Relaxed structures: GaP

One point defect at a time was put into GaP: Ga vacancy; O interstitial. The perfect cell has 32 atoms. Its lattice was held, and the atoms relaxed.

A neutral O interstitial in GaP (F-43m), 32-atom cell, relaxed in PBEsol (Quantum ESPRESSO):
33
Lattice="5.4391 5.4391 -5.4391 5.4391 5.4391 5.4391 5.4391 -5.4391 5.4391" pbc="T T T"
Ga 5.445 2.778 -2.708
P 7.064 6.988 -1.619
P 6.831 1.408 -1.397
O 6.476 5.669 -0.969
Ga 10.873 0.033 0.003
Ga 8.141 2.782 -0.011
Ga 10.873 5.464 0.01
Ga 5.193 5.185 0.25
P 4.209 1.435 1.227
P 9.515 1.408 1.346
P 1.374 -1.295 1.365
P 6.81 -1.319 1.353
P 9.524 6.848 1.356
P 6.801 4.028 1.473
Ga 2.899 0.08 2.535
Ga 5.449 -2.663 2.733
Ga 8.155 0.051 2.714
Ga 10.876 2.789 2.682
Ga 8.158 5.488 2.717
Ga 5.451 2.693 2.786
P 9.412 -1.399 4.071
P 4.07 -1.294 4.061
P 6.806 1.361 4.118
P 9.521 4.12 4.064
Ga 8.098 -2.737 5.423
Ga 8.143 2.777 5.426
Ga 13.641 2.805 5.432
Ga 10.949 5.458 5.365
P 6.813 -1.312 6.786
P 9.512 1.44 6.802
Ga 8.174 0.058 8.14
P 9.539 -1.302 9.5
P 12.205 1.368 9.509
